Crystal record: Fe2Si3Ge5As3P5 (P1)

This crystal was modelled from FeSi4P4 (P1) by replacing 37.5% of the P by As in an ordered pattern, then rearranging the P and As atoms into a pattern of space group P1, then replacing 62.5% of the Si by Ge in an ordered pattern.

The geometry is from r2SCAN (VASP, 500 eV cutoff). Single-point runs followed with the hybrid HSE06 (VASP).

Computing times, on virtual CPUs of a shared Intel Xeon server
Method | k-points | One run
r2SCAN (VASP) | 3×4×3 | 5.6 min on 6 CPUs
r2SCAN+rVV10 (VASP) | 3×4×3 | 11 min on 1 CPU
HSE06 (VASP) | 2×2×2 | 6.7 min on 16 CPUs
One run is the wall time to compute the 18-atom cell from scratch, at fixed geometry with those k-points, plus any analysis of its bands, orbitals and charges, which differs between methods.

The properties listed below are for a state with no moment on Fe. The formation energy's elemental references include orthorhombic P. Optical values are for the mean permittivity over polarisations, from direct transitions, broadened by 0.1 eV or more, and lack excitons, local fields and phonons. They have a k-mesh of their own (4×6×4), which can leave them a few per cent off. For HSE06 they come from the transitions of r2SCAN, all moved by the difference between the direct gaps, which can jump by a few tenths of an eV where that gap changes its k-point or its bands. The onset of absorption is not the band gap. In tests on known crystals, it was typically 23% too low in PBEsol and 8% too low in r2SCAN, but 9% too high with the hybrid HSE06.

Band gap (eV): r2SCAN gives 1.10, HSE06 gives 1.71
Formation energy (eV/atom): r2SCAN gives −0.116
Volume per atom (Å³): r2SCAN gives 17.49
Onset of strong absorption (10 per μm), in eV: r2SCAN gives 1.89, HSE06 gives 2.49

In r2SCAN the gap is indirect; the valence edge is mainly Fe d; the conduction edge is mainly Fe d. Local-orbital PBEsol in the program GPAW disagrees on the band gap, giving 0.67 eV.

At 0 K, the machine-learned potential PET-OMat-S finds no imaginary vibration in a supercell of 72 atoms. Its r2SCAN energy of mixing from Fe2Si8As3P5 and Fe2Ge8As3P5 in the P1 structure is +14 meV/atom.

The crystal is triclinic (P1). Its primitive cell in POSCAR format:
Fe2Si3Ge5As3P5
1.0
-3.1123 5.4018 0.0218
2.7334 0.2658 -5.8205
-6.9236 -5.3858 0.0054
Ge Si P As Fe
5 3 5 3 2
Direct
0.8537 0.5806 0.5001
0.3444 0.5575 0.9896
0.6951 0.1178 0.0828
0.191 0.1097 0.5866
0.7281 0.3053 0.7455
0.9393 0.7876 0.1626
0.4548 0.7729 0.6536
0.2085 0.2933 0.2425
0.7807 0.6976 0.7645
0.0674 0.2205 0.8446
0.826 0.886 0.4203
0.674 0.4445 0.0194
0.1724 0.4347 0.5141
0.2724 0.6866 0.2638
0.5621 0.2287 0.3441
0.3226 0.8783 0.9121
0.0036 0.9982 0.0003
0.5137 0.9927 0.503